Relaxed structures: SrLa4Pt4

The outermost plane of La on both faces of a (100) film of SrLa4Pt4 was replaced by Sc, Y or Nd. The film has 18 atoms in its cell. They relaxed, at the in-plane lattice that an earlier step gave it.

A (100) film of SrLa4Pt4, about 10 Å thick (on the ordered crystal's own axes), relaxed in PBEsol:
18
Lattice="9.5262 0 0 0 5.8553 0 0 0 21.4499" pbc="T T F"
Pt 1.052 0 6.636
La 0.849 2.928 6.69
Pt 7.658 2.928 7.387
La 7.909 0 7.461
Sr 4.742 2.928 8.329
Pt 1.855 2.928 9.333
La 1.758 0 9.389
La 8.491 2.928 10.099
Pt 8.531 0 10.271
Pt 5.759 2.928 11.179
La 5.799 0 11.35
Pt 2.909 0 12.117
La 3.005 2.928 12.061
Sr 0.021 0 13.121
La 6.38 2.928 13.989
Pt 6.631 0 14.063
La 3.914 0 14.759
Pt 3.711 2.928 14.814

A (100) film of SrLa4Pt4, about 10 Å thick (on the ordered crystal's own axes), with Sc for the outermost La, relaxed in PBEsol:
18
Lattice="9.5262 0 0 0 5.8553 0 0 0 21.178" pbc="T T F"
Pt 1.084 0 6.569
Sc 0.783 2.928 6.857
La 8.016 0 7.327
Pt 7.763 2.928 7.281
Sr 4.732 2.928 8.125
Pt 1.867 2.928 9.169
La 1.75 0 9.255
La 8.518 2.928 10.004
Pt 8.541 0 10.185
Pt 5.748 2.928 10.993
La 5.771 0 11.174
La 3.013 2.928 11.923
Pt 2.896 0 12.009
Sr 0.031 0 13.053
Pt 6.526 0 13.897
La 6.273 2.928 13.851
Sc 3.98 0 14.321
Pt 3.679 2.928 14.609

A (100) film of SrLa4Pt4, about 10 Å thick (on the ordered crystal's own axes), with Y for the outermost La, relaxed in PBEsol:
18
Lattice="9.5262 0 0 0 5.8553 0 0 0 21.178" pbc="T T F"
Pt 1.062 0 6.495
Y 0.832 2.928 6.702
Pt 7.682 2.928 7.248
La 7.958 0 7.279
Sr 4.733 2.928 8.206
La 1.739 0 9.217
Pt 1.86 2.928 9.22
La 8.498 2.928 9.958
Pt 8.519 0 10.114
Pt 5.77 2.928 11.064
La 5.792 0 11.22
Pt 2.903 0 11.958
La 3.024 2.928 11.961
Sr 0.03 0 12.972
Pt 6.608 0 13.93
La 6.331 2.928 13.899
Y 3.931 0 14.476
Pt 3.702 2.928 14.683
